Relaxed structures: Mg2Cd4ZnSe7

One point defect at a time was put into Mg2Cd4ZnSe7: Mg vacancy (site 2 of 2); Cd vacancy (site 2 of 4); Cd vacancy (site 3 of 4). The perfect cell has 42 atoms. Its lattice was held, and the atoms relaxed.

A neutral Mg vacancy (site 2 of 2) in Mg2Cd4ZnSe7 (R3m), 42-atom cell, spin-polarized, relaxed in r2SCAN:
41
Lattice="6.3734 -3.6797 0 6.3734 3.6797 0 -2.1245 1.2266 24.3598" pbc="T T T"
Se 0.003 -0.002 2.519
Se 4.249 0.004 2.519
Se 8.494 -0.002 2.519
Cd 4.248 -2.453 3.482
Cd 2.124 1.226 3.495
Cd 6.374 1.227 3.495
Se 4.247 -2.452 6.139
Se 2.125 1.225 6.148
Se 6.375 1.227 6.148
Cd 2.127 -1.228 7.127
Cd 6.371 -1.228 7.118
Cd 4.249 2.455 7.118
Se 2.124 -1.226 9.787
Se 6.372 -1.226 9.777
Se 4.248 2.454 9.777
Zn -0.006 0.003 10.495
Zn 4.253 0.003 10.495
Zn 8.497 -0.005 10.495
Se -0.001 0 12.941
Se 4.248 0.001 12.941
Se 8.496 0.001 12.941
Cd 4.241 -2.449 13.953
Cd 2.123 1.22 13.956
Cd 6.379 1.231 13.956
Se 4.262 -2.461 16.554
Se 2.123 1.232 16.556
Se 6.368 1.225 16.556
Mg 6.376 -1.224 17.371
Mg 4.248 2.449 17.371
Se 2.126 -1.227 19.642
Se 6.374 -1.227 19.949
Se 4.249 2.453 19.949
Cd 0.093 -0.054 20.81
Cd 4.157 -0.054 20.812
Cd 8.498 0.107 20.812
Se 0.011 -0.006 23.484
Se 4.238 -0.006 23.485
Se 8.498 0.012 23.485
Mg 4.254 -2.456 24.289
Mg 2.124 1.232 24.289
Mg 6.368 1.224 24.289

A neutral Mg vacancy (site 2 of 2) in Mg2Cd4ZnSe7 (R3m), 42-atom cell, spin-polarized, relaxed in PBEsol (doubtful):
41
Lattice="6.3369 -3.6586 0 6.3369 3.6586 0 -2.1123 1.2195 24.1827" pbc="T T T"
Se 0.002 -0.001 2.514
Se 4.224 0.005 2.513
Se 8.445 -0.002 2.513
Cd 4.223 -2.438 3.467
Cd 2.111 1.219 3.479
Cd 6.337 1.221 3.479
Se 4.223 -2.438 6.108
Se 2.113 1.217 6.117
Se 6.34 1.221 6.117
Cd 2.115 -1.221 7.091
Cd 6.335 -1.221 7.079
Cd 4.225 2.441 7.079
Se 2.113 -1.22 9.734
Se 6.337 -1.22 9.72
Se 4.225 2.439 9.72
Zn -0.005 0.003 10.44
Zn 4.23 0.003 10.44
Zn 8.449 -0.006 10.44
Se -0.002 0.001 12.875
Se 4.228 0.001 12.875
Se 8.45 -0.004 12.875
Cd 4.22 -2.437 13.899
Cd 2.113 1.213 13.901
Cd 6.343 1.222 13.901
Se 4.116 -2.376 16.473
Se 2.114 1.09 16.474
Se 6.45 1.283 16.474
Mg 6.339 -1.22 17.157
Mg 4.226 2.438 17.157
Se 2.111 -1.219 19.44
Se 6.337 -1.219 19.765
Se 4.224 2.439 19.765
Cd 0.096 -0.055 20.617
Cd 4.127 -0.056 20.617
Cd 8.449 0.112 20.617
Se 0.01 -0.006 23.276
Se 4.213 -0.006 23.275
Se 8.448 0.013 23.275
Mg 4.228 -2.441 24.097
Mg 2.111 1.227 24.097
Mg 6.33 1.217 24.097

A neutral Cd vacancy (site 2 of 4) in Mg2Cd4ZnSe7 (R3m), 42-atom cell, relaxed in r2SCAN:
41
Lattice="6.3734 -3.6797 0 6.3734 3.6797 0 -2.1245 1.2266 24.3598" pbc="T T T"
Se 4.251 0.002 2.542
Se 8.495 0.002 2.541
Se 6.373 3.677 2.542
Cd 4.249 -2.453 3.523
Cd 2.124 1.227 3.523
Cd 6.373 1.227 3.538
Se 4.249 -2.453 6.178
Se 2.124 1.227 6.178
Se 6.373 1.227 6.195
Cd 2.13 -1.223 7.179
Cd 6.373 -1.233 7.179
Cd 4.243 2.457 7.179
Se 2.133 -1.22 9.831
Se 6.372 -1.237 9.831
Se 4.238 2.459 9.832
Zn 4.255 0.005 10.602
Zn 8.489 0.005 10.601
Zn 6.372 3.672 10.602
Se 4.41 0.093 13.014
Se 8.337 0.093 13.014
Se 6.373 3.494 13.014
Cd 4.249 -2.453 13.772
Cd 2.125 1.226 13.772
Se 6.374 1.226 16.441
Se 4.25 -2.453 16.458
Se 2.125 1.226 16.458
Mg 6.374 -1.199 17.214
Mg 4.274 2.439 17.213
Mg 8.474 2.439 17.214
Se 2.126 -1.226 19.839
Se 6.374 -1.228 19.839
Se 4.249 2.453 19.839
Cd 4.253 0.001 20.812
Cd 8.495 0.002 20.811
Cd 6.374 3.675 20.812
Se 0.001 0.001 23.487
Se 4.249 -0.001 23.487
Se 8.498 0 23.487
Mg 2.126 1.227 24.306
Mg 6.373 1.227 24.305
Mg 10.623 1.226 24.306

A neutral Cd vacancy (site 2 of 4) in Mg2Cd4ZnSe7 (R3m), 42-atom cell, relaxed in PBEsol:
41
Lattice="6.3369 -3.6586 0 6.3369 3.6586 0 -2.1123 1.2195 24.1827" pbc="T T T"
Se 8.446 0.002 2.549
Se 4.227 0.002 2.553
Se 6.337 3.656 2.553
Cd 4.224 -2.439 3.518
Cd 2.112 1.22 3.518
Cd 6.337 1.219 3.535
Se 4.225 -2.439 6.155
Se 2.113 1.219 6.155
Se 6.337 1.219 6.172
Cd 2.119 -1.216 7.143
Cd 6.337 -1.227 7.143
Cd 4.219 2.442 7.143
Se 2.121 -1.214 9.776
Se 6.336 -1.23 9.776
Se 4.214 2.445 9.776
Zn 4.227 0.003 10.537
Zn 8.445 0.003 10.536
Zn 6.336 3.655 10.537
Se 4.408 0.105 12.941
Se 8.267 0.105 12.941
Se 6.337 3.447 12.941
Cd 4.225 -2.439 13.655
Cd 2.113 1.219 13.655
Se 6.337 1.219 16.174
Se 4.225 -2.439 16.321
Se 2.112 1.219 16.321
Mg 6.337 -1.163 17.057
Mg 4.274 2.411 17.057
Mg 8.4 2.41 17.057
Se 6.337 -1.216 19.686
Se 4.228 2.437 19.686
Se 8.446 2.438 19.686
Cd 0 0 20.646
Cd 4.225 0 20.646
Cd 8.449 0 20.646
Se 0 0.002 23.301
Se 4.223 -0.001 23.301
Se 8.45 -0.001 23.3
Mg 2.113 1.22 24.136
Mg 6.336 1.22 24.131
Mg 10.561 1.219 24.136

A neutral Cd vacancy (site 3 of 4) in Mg2Cd4ZnSe7 (R3m), 42-atom cell, spin-polarized, relaxed in r2SCAN:
41
Lattice="6.3734 -3.6797 0 6.3734 3.6797 0 -2.1245 1.2266 24.3598" pbc="T T T"
Mg 0.004 0.003 0.035
Mg 4.248 -0.005 0.035
Mg 8.493 0.003 0.035
Se 0.013 0.008 2.614
Se 4.248 -0.015 2.614
Se 8.484 0.008 2.614
Cd 2.14 1.236 3.647
Cd 6.357 1.236 3.646
Cd 10.622 1.208 3.647
Se 10.623 1.023 6.265
Se 2.301 1.328 6.265
Se 6.199 1.327 6.265
Cd 2.125 -1.227 6.952
Cd 6.374 -1.227 6.952
Se 2.125 -1.227 9.678
Se 6.374 -1.227 9.678
Se 4.249 2.453 9.768
Zn 0.03 0.017 10.359
Zn 4.249 -0.035 10.359
Zn 8.469 0.017 10.359
Se 4.249 0.009 12.839
Se 8.506 -0.005 12.839
Se 6.365 3.675 12.839
Cd 4.249 -2.449 13.817
Cd 2.121 1.224 13.817
Cd 6.377 1.225 13.817
Se 4.249 -2.45 16.477
Se 2.122 1.225 16.477
Se 6.375 1.226 16.477
Mg 6.374 -1.226 17.318
Mg 4.248 2.454 17.312
Mg 8.498 2.452 17.318
Se 6.376 -1.225 19.897
Se 4.247 2.455 19.893
Se 8.498 2.451 19.897
Cd 4.249 0.001 20.894
Cd 8.499 0 20.906
Cd 6.372 3.679 20.894
Se -0.001 0 23.547
Se 4.249 0.001 23.547
Se 8.498 0 23.561

A neutral Cd vacancy (site 3 of 4) in Mg2Cd4ZnSe7 (R3m), 42-atom cell, spin-polarized, relaxed in PBEsol (doubtful):
41
Lattice="6.3369 -3.6586 0 6.3369 3.6586 0 -2.1123 1.2195 24.1827" pbc="T T T"
Mg 0.004 0.002 0.064
Mg 4.225 -0.005 0.064
Mg 8.446 0.002 0.064
Se 0.011 0.006 2.651
Se 4.225 -0.012 2.651
Se 8.439 0.006 2.651
Cd 2.121 1.225 3.674
Cd 6.328 1.225 3.673
Cd 10.562 1.209 3.674
Se 10.562 0.987 6.27
Se 2.314 1.335 6.27
Se 6.137 1.335 6.269
Cd 2.113 -1.22 6.917
Cd 6.337 -1.22 6.917
Se 4.224 2.439 9.523
Se 2.112 -1.219 9.614
Se 6.336 -1.219 9.614
Zn 4.224 0.047 10.237
Zn 8.489 -0.023 10.237
Zn 6.296 3.636 10.237
Se 4.224 0.004 12.717
Se 8.452 -0.002 12.717
Se 6.333 3.657 12.717
Cd 2.113 1.22 13.676
Cd 6.335 1.221 13.676
Cd 10.561 1.218 13.676
Se 4.224 -2.437 16.324
Se 2.11 1.219 16.324
Se 6.338 1.219 16.324
Mg 2.112 -1.22 17.175
Mg 6.337 -1.219 17.175
Mg 4.224 2.44 17.17
Se 6.339 -1.219 19.765
Se 4.223 2.44 19.761
Se 8.45 2.437 19.765
Cd 0 -0.001 20.746
Cd 4.225 0 20.746
Cd 8.45 -0.001 20.757
Se 0 0 23.383
Se 4.225 0 23.383
Se 8.45 0 23.395
